Tetragonal Sr2MgCu from first principles

Sr2MgCu was built from Sr2MgAg (P4mm) by replacing Ag by Cu.

Method
r2SCAN: meta-GGA DFT (our DFT code), gave the structure
PBEsol: plane-wave DFT (our DFT code), relaxed for itself

Computing times, on virtual CPUs of a shared AMD EPYC server
Method | k-points | One run
r2SCAN (our DFT code) | 10×10×4 | 44 s on 1 CPU
PBEsol (our DFT code) | 10×10×4 | 22 s on 1 CPU
OFR2 (VASP) | 10×10×4 | not given
r2SCAN+SOC (our DFT code) | 10×10×4 | 99 s on 2 CPUs
HSE06 (our DFT code) | 8×8×3 | 56 s on 2 CPUs
One run is the wall time to compute the 4-atom cell from scratch, at fixed geometry with those k-points, plus any analysis of its bands, orbitals and charges, which differs between methods.

The plasma energy is the unscreened one, from the bands' slopes on the Fermi surface, which was sampled on a fine grid of its own, and not on the k-mesh. It is not the plasmon's energy, which is shifted by transitions between bands. Among metals that have been measured, Drude fits to optical data mostly come within 10% of such values for simple and noble metals. They are up to about 40% lower for transition metals and their compounds, and lower still for strongly correlated ones. The mean over directions is a root mean square. The resistivity is only the part that phonons cause in a perfect, ordered crystal, by the Boltzmann equation with harmonic phonons and no thermal expansion. In tests, half of 74 compounds measured 1.1 to 2 times r2SCAN's value, or 1.2 to 2.1 times PBEsol's, in part from their defects. A quarter measured more, carbides often several times as much, and a few about a third less than was computed. The mean over directions is the inverse of the mean conductivity, and is near a polycrystal's value.

Structure
The crystal is tetragonal (P4mm). Its primitive cell in extended XYZ format, in Å:
4
Lattice="3.7193 0 0 0 3.7193 0 0 0 9.1573" pbc="T T T"
Mg 0 0 5.866
Sr 0 0 9.06
Sr 1.86 1.86 3.438
Cu 1.86 1.86 6.957

Stability
At 0 K, PBEsol finds no imaginary vibration in a supercell of 128 atoms, though the machine-learned potential PET-OMAD-S finds a vibration that is very soft or unstable. In r2SCAN it is unstable against its elements.

Properties
Formation energy (eV/atom): r2SCAN gives 0.070, PBEsol gives 0.056
Volume per atom (Å³): r2SCAN gives 31.67, PBEsol gives 30.27
Resistivity from phonons at 300 K (mean over directions), in μΩ cm: PBEsol gives 23.8
Drude plasma energy (mean over directions), in eV: r2SCAN gives 3.90, PBEsol gives 3.75

It has no band gap in r2SCAN. It has none in HSE06 either.